Relaxed structures: Cu3Al2

The outermost plane of Al on both faces of a (001) film of Cu3Al2 was replaced by Co, In or Sn. The film has 10 atoms in its cell. They relaxed, at the in-plane lattice that an earlier step gave it.

A (001) film of Cu3Al2, about 10 Å thick ({103} on the underlying tetragonal axes), relaxed in PBEsol (GPAW):
10
Lattice="4.5574 -0.0416 0 -0.9357 2.8084 0 0 0 22.2014" pbc="T T F"
Cu 3.401 1.133 7.103
Al 1.091 0.363 7.22
Cu 1.934 2.205 8.769
Al -0.356 1.441 9.608
Cu 1.795 0.598 10.676
Cu 3.048 2.575 11.525
Al 0.642 1.774 12.593
Cu 2.908 0.969 13.433
Al 0.13 0.043 14.982
Cu 1.442 2.041 15.098

A (001) film of Cu3Al2, about 10 Å thick ({103} on the underlying tetragonal axes), with Co for the outermost Al, spin-polarized, relaxed in PBEsol (GPAW) (doubtful):
10
Lattice="4.5574 -0.0416 0 -0.9357 2.8084 0 0 0 20.9956" pbc="T T F"
Cu 3.15 1.049 6.45
Co 0.775 0.258 7.192
Cu 1.969 2.216 8.179
Al -0.341 1.446 8.984
Cu 1.79 0.596 10.081
Cu 3.053 2.577 10.915
Al 0.627 1.769 12.012
Cu 2.874 0.958 12.816
Co 0.446 0.149 13.804
Cu 1.693 2.124 14.545

A (001) film of Cu3Al2, about 10 Å thick ({103} on the underlying tetragonal axes), with In for the outermost Al, relaxed in PBEsol (GPAW):
10
Lattice="4.5574 -0.0416 0 -0.9357 2.8084 0 0 0 20.9956" pbc="T T F"
In 1.469 0.489 5.742
Cu 3.733 1.244 6.654
Cu 1.889 2.189 8.083
Al -0.389 1.431 9.04
Cu 1.797 0.599 10.028
Cu 3.046 2.575 10.968
Al 0.674 1.785 11.956
Cu 2.954 0.984 12.913
Cu 1.11 1.93 14.342
In 3.374 2.684 15.253

A (001) film of Cu3Al2, about 10 Å thick ({103} on the underlying tetragonal axes), with Sn for the outermost Al, relaxed in PBEsol (GPAW):
10
Lattice="4.5574 -0.0416 0 -0.9357 2.8084 0 0 0 20.9956" pbc="T T F"
Sn 1.8 0.6 5.71
Cu 4.039 1.346 6.684
Cu 1.944 2.208 8.046
Al -0.366 1.438 9.077
Cu 1.819 0.606 10.018
Cu 3.024 2.568 10.977
Al 0.651 1.777 11.918
Cu 2.899 0.966 12.949
Cu 0.804 1.828 14.312
Sn 3.043 2.574 15.286
